Computed properties of RhZn8 (I4/mmm)

The starting structure is a calculated one from the Alexandria database (agm003267239).

The geometry is from r2SCAN (VASP, 450 eV cutoff) under symmetry constraints. Values from the machine-learned potential PET-MAD-S 1.6 follow a separate relaxation.

Computing times, on virtual CPUs of a shared Intel Xeon server
Method | k-points | One run
r2SCAN (VASP) | 10×10×10 | 3 min on 16 CPUs
r2SCAN-L (VASP) | 10×10×10 | 2.5 min on 12 CPUs
PET-MAD-S 1.6 | n/a | under 1 s on 1 CPU
One run is the wall time to compute the 9-atom cell from scratch, at fixed geometry with those k-points, plus any analysis of its bands, orbitals and charges, which differs between methods.

The density of states is a broadened average over interpolated bands, and can be 20% or more from the value at the Fermi level itself.

Tetragonal, I4/mmm (No. 139), with a = 8.183 Å, c = 3.705 Å
Zn 8h (0.335, 0.335, 0), 8i (0, 0.332, 0)
Rh 2a (0, 0, 0)

At 0 K, PET-MAD-S 1.6 finds no imaginary vibration in a supercell of 72 atoms.

Property | r2SCAN | PET-MAD-S 1.6
Formation energy (eV/atom) | −0.144 | −0.158
Volume per atom (Å³) | 13.78 | 13.87
Bulk modulus (GPa) | n/a | 99
Density of states at E_F (states/eV per atom) | 0.25 | n/a

It has no band gap in r2SCAN, and the states at the Fermi level are mainly Zn p and Rh d.